Relaxed structures: AuSbSSe

Hydrostatic pressure was applied to AuSbSSe. The atoms and the lattice relaxed at each pressure.

AuSbSSe (Amm2), unstable to distortion according to a learned potential, relaxed in PBEsol (VASP):
{"group": "Amm2", "cell": {"a": 3.813, "b": 3.782, "c": 11.78}, "sites": [["Au", "2b", 0.5, 0, 0.8717], ["S", "2b", 0.5, 0, 0.6592], ["Sb", "2a", 0, 0, 0.0774], ["Se", "2a", 0, 0, 0.3917]]}

AuSbSSe (Amm2), unstable to distortion according to a learned potential, relaxed in PBE (CP2K):
{"group": "Amm2", "cell": {"a": 3.881, "b": 3.833, "c": 12.143}, "sites": [["Au", "2b", 0.5, 0, 0.8684], ["S", "2b", 0.5, 0, 0.6598], ["Sb", "2a", 0, 0, 0.076], ["Se", "2a", 0, 0, 0.3958]]}

AuSbSSe (Amm2), at 0.5 GPa, relaxed in PBEsol (VASP):
{"group": "Amm2", "cell": {"a": 3.807, "b": 3.779, "c": 11.725}, "sites": [["Au", "2b", 0.5, 0, 0.8723], ["S", "2b", 0.5, 0, 0.6592], ["Sb", "2a", 0, 0, 0.0777], ["Se", "2a", 0, 0, 0.3908]]}

AuSbSSe (Amm2), at 0.5 GPa, relaxed in PBE (CP2K):
{"group": "Amm2", "cell": {"a": 3.874, "b": 3.829, "c": 12.082}, "sites": [["Au", "2b", 0.5, 0, 0.8689], ["S", "2b", 0.5, 0, 0.6597], ["Sb", "2a", 0, 0, 0.0763], ["Se", "2a", 0, 0, 0.3951]]}

AuSbSSe (Amm2), at 1 GPa, relaxed in PBEsol (VASP):
{"group": "Amm2", "cell": {"a": 3.801, "b": 3.775, "c": 11.673}, "sites": [["Au", "2b", 0.5, 0, 0.8729], ["S", "2b", 0.5, 0, 0.6592], ["Sb", "2a", 0, 0, 0.0781], ["Se", "2a", 0, 0, 0.3898]]}

AuSbSSe (Amm2), at 1 GPa, relaxed in PBE (CP2K):
{"group": "Amm2", "cell": {"a": 3.866, "b": 3.825, "c": 12.024}, "sites": [["Au", "2b", 0.5, 0, 0.8694], ["S", "2b", 0.5, 0, 0.6596], ["Sb", "2a", 0, 0, 0.0766], ["Se", "2a", 0, 0, 0.3944]]}

AuSbSSe (Amm2), at 2 GPa, relaxed in PBEsol (VASP):
{"group": "Amm2", "cell": {"a": 3.79, "b": 3.769, "c": 11.575}, "sites": [["Au", "2b", 0.5, 0, 0.874], ["S", "2b", 0.5, 0, 0.6591], ["Sb", "2a", 0, 0, 0.0788], ["Se", "2a", 0, 0, 0.3881]]}

AuSbSSe (Amm2), at 2 GPa, relaxed in PBE (CP2K):
{"group": "Amm2", "cell": {"a": 3.853, "b": 3.818, "c": 11.913}, "sites": [["Au", "2b", 0.5, 0, 0.8704], ["S", "2b", 0.5, 0, 0.6595], ["Sb", "2a", 0, 0, 0.0772], ["Se", "2a", 0, 0, 0.3929]]}
